Relaxed structures: MgCdZn4O6

A uniaxial stress strained MgCdZn4O6 along [010]. Positive strain is tensile. Indices refer to the conventional cell of the ordered crystal (Cm). The atoms and the rest of the lattice relaxed, so that the only stress is the imposed one.

MgCdZn4O6 (Cm), relaxed in PBE (VASP):
{"group": "Cm", "cell": {"a": 17.499, "b": 3.338, "c": 5.362, "beta": 90.29}, "sites": [["Cd", "2a", 0.2802, 0.5, 0.9985], ["Mg", "2a", 0.1057, 0, 0.9975], ["O", "2a", 0.0564, 0.5, 0.8771], ["O", "2a", 0.1089, 0, 0.3725], ["O", "2a", 0.2097, 0, 0.8698], ["O", "2a", 0.2788, 0.5, 0.4169], ["O", "2a", 0.3998, 0.5, 0.8728], ["O", "2a", 0.4454, 0, 0.3761], ["Zn", "2a", 0.0557, 0.5, 0.5019], ["Zn", "2a", 0.2182, 0, 0.5015], ["Zn", "2a", 0.392, 0.5, 0.498], ["Zn", "2a", 0.4494, 0, 0.9991]]}

MgCdZn4O6 (Cm), -0.8% uniaxial strain along [010], relaxed in PBE (VASP):
12
Lattice="3.3114 -0.0001 0.0002 -0.0003 -0.0277 -5.3735 -1.6559 8.7785 -0.0006" pbc="T T T"
Mg 0 1.832 -5.363
Cd 1.656 4.895 -5.37
Zn -0.001 7.865 -5.372
O 1.655 0.959 -4.711
O 0 3.652 -4.671
O 1.655 6.986 -4.687
Zn 1.655 0.961 -2.7
Zn 0 3.813 -2.698
Zn 1.655 6.865 -2.679
O 1.656 4.889 -2.238
O 0 1.909 -1.999
O -0.001 7.817 -2.019

MgCdZn4O6 (Cm), -1.6% uniaxial strain along [010], relaxed in PBE (VASP):
12
Lattice="3.2847 0 0.0002 -0.0003 -0.0277 -5.385 -1.6425 8.8074 -0.0008" pbc="T T T"
Mg -0.001 1.841 -5.377
O 1.642 0.955 -4.718
O 0 3.658 -4.678
O 1.643 7.001 -4.694
Zn 1.642 0.961 -2.708
Zn -0.001 3.822 -2.707
Zn 1.642 6.884 -2.687
O 1.641 4.911 -2.24
O -0.001 1.922 -2.001
O 0 7.85 -2.021
Cd 1.643 4.943 0
Zn 0.001 7.922 -0.001

MgCdZn4O6 (Cm), -2.4% uniaxial strain along [010], relaxed in PBE (VASP):
12
Lattice="3.258 0 0.0002 -0.0003 -0.0277 -5.3961 -1.6289 8.8359 -0.0009" pbc="T T T"
Mg 0 1.851 -5.391
O 1.629 0.952 -4.725
O -0.001 3.664 -4.685
O 1.631 7.015 -4.701
Zn 1.628 0.961 -2.716
Zn -0.002 3.831 -2.715
Zn 1.63 6.903 -2.695
O 1.627 4.933 -2.242
O -0.001 1.934 -2.002
O 0.001 7.882 -2.022
Cd 1.629 4.963 -0.004
Zn 0.003 7.952 -0.004

MgCdZn4O6 (Cm), -2.4% uniaxial strain along [010], other dimensions held, relaxed in PBE (VASP):
12
Lattice="3.258 -0.0002 0 0.0001 -0.0277 -5.3627 -1.6295 8.7497 -0.0003" pbc="T T T"
Mg 0 1.828 -5.357
O 1.629 0.949 -4.696
O -0.001 3.631 -4.657
O 1.63 6.955 -4.671
Zn 1.628 0.955 -2.699
Zn -0.002 3.794 -2.695
Zn 1.629 6.838 -2.676
O 1.627 4.88 -2.232
O -0.001 1.909 -1.988
O 0 7.8 -2.01
Cd 1.628 4.913 -0.005
Zn 0.002 7.871 -0.004
